KRb3Ni2O4 (Amm2)

This crystal was derived from Rb2NiO2 (I4/mmm) by replacing 25% of the Rb by K in an ordered pattern.

The geometry is from PBE (our DFT code, 420 eV cutoff) under symmetry constraints. Single-point runs followed with the hybrid HSE06 (our DFT code) and PBE+U (VASP; U = 6.2 eV on Ni d).

Computing times, on virtual CPUs of a shared Intel Xeon (Granite Rapids) server
Method | k-points | One run
PBE (our DFT code) | 4×4×4 | 2 min on 2 CPUs
PBE+U (VASP) | 4×4×4 | not given
r2SCAN (our DFT code) | 4×4×4 | 2.3 min on 2 CPUs
HSE06 (our DFT code) | 2×2×2 | 5.4 min on 1 CPU
One run is the wall time to compute the 10-atom cell from scratch, at fixed geometry with those k-points, plus any analysis of its bands, orbitals and charges, which differs between methods.

Bulk KRb3Ni2O4 was computed with parallel spins. At its relaxed geometry under PBE, the lower of two antiparallel starts ends within 15 meV per magnetic atom, so the true order is left open.

Property | PBE | HSE06 | PBE+U
Band gap (eV) | 1.04 | 3.82 | 2.78
Formation energy (eV/atom) | −1.136 | n/a | n/a
Spin moment per atom (μB) | 0.40 | 0.40 | 0.40
Volume per atom (Å³) | 23.04 | n/a | n/a

In PBE the valence edge is mainly Ni d and Ni s; the conduction edge is mainly Ni d and O p.

At 0 K, PBE finds no imaginary vibration at the zone centre. Its PBE energy of mixing from Rb2NiO2 and K2NiO2 in the I4/mmm structure is +5 meV/atom.

The crystal is orthorhombic (Amm2). Its primitive cell in JSON:
{"lattice_angstrom": [[4.1962, 4.1962, 0.0], [-4.2002, 4.2002, 0.0], [2.1001, -2.1001, 6.5358]], "species": ["O", "O", "O", "O", "Ni", "Ni", "K", "Rb", "Rb", "Rb"], "fractional": [[0.0, 0.8727, 0.7454], [0.5, 0.3674, 0.7348], [0.0, 0.133, 0.266], [0.5, 0.6272, 0.2544], [0.0, 0.0028, 0.0055], [0.5, 0.4974, 0.9947], [0.0, 0.3494, 0.6987], [0.5, 0.849, 0.6981], [0.0, 0.6515, 0.303], [0.5, 0.1497, 0.2994]]}